Tetragonal ZrAl2Si from first principles

The starting structure is a calculated one from the Alexandria database (agm003191232).

How was it computed?
We optimised the atoms and lattice with plane-wave r2SCAN in VASP, keeping the symmetry. For comparison we relaxed it with PBEsol (VASP).

Computing times, on virtual CPUs of a shared Intel Xeon server
Method | k-points | One run
r2SCAN (VASP) | 10×10×10 | not given
PBEsol (VASP) | 10×10×10 | not given
MS2 (GPAW) | 10×10×10 | 3.6 min on 2 CPUs
MS1 (VASP) | 10×10×10 | not given
HSE06 (VASP) | 8×8×8 | not given
RPA@r2SCAN (VASP) | n/a | not given
One run is the wall time to compute the 4-atom cell from scratch, at fixed geometry with those k-points, plus any analysis of its bands, orbitals and charges, which differs between methods. HSE06 (VASP) takes its exact exchange from every second k-point along each axis. The RPA's time for a cell covers about twenty starts of its program, on the primitive cell and several k-meshes, which count as one run.

The thermal expansion is from quasi-harmonic theory to first order, for the perfect crystal. Against 74 measured crystals, r2SCAN's mean coefficient was typically 10% off, and one time in ten 30% or more. PBEsol's was no worse, at 9% and 21%. The phonons were computed in supercells, with k-meshes of their own and a smearing of 0.3 eV. The learned potential's expansion is only a rough guide: typically 10% off PBEsol's, and at times a third or more. A metal's electrons add a small part, which the learned potential leaves out. Against 8 measured crystals, r2SCAN and PBEsol were typically about a fifth too low across the c axis, and a tenth off along it. The c axis is each cell's own axis of highest symmetry.

Where are the atoms?
{"space_group": "I4/mmm (No. 139)", "abc_angstrom": [3.84, 3.84, 9.033], "angles": [90, 90, 90], "sites": [["Al", "4d", 0, 0.5, 0.25], ["Si", "2b", 0, 0, 0.5], ["Zr", "2a", 0, 0, 0]]}

What does the calculation predict?
Method | Formation energy (eV/atom) | Volume per atom (Å³) | Mean linear thermal expansion coefficient at 300 K (10⁻⁶/K) | Thermal expansion coefficient across the c axis at 300 K (10⁻⁶/K)
r2SCAN | −0.475 | 16.65 | 11.0 | 8.10
PBEsol | −0.515 | 16.47 | 10.8 | 8.67

It has no band gap in r2SCAN. It has none in HSE06 either.

What is known of its stability?
At 0 K, r2SCAN finds no imaginary vibration at the zone centre. The RPA's numerical error is about 5 meV per atom in a crystal with a clear gap and 15 in one without, or at times three times that, so it doesn't resolve smaller differences. In RPA@r2SCAN (VASP), at the r2SCAN geometry, this crystal's formation energy from the elements is −0.461 eV/atom.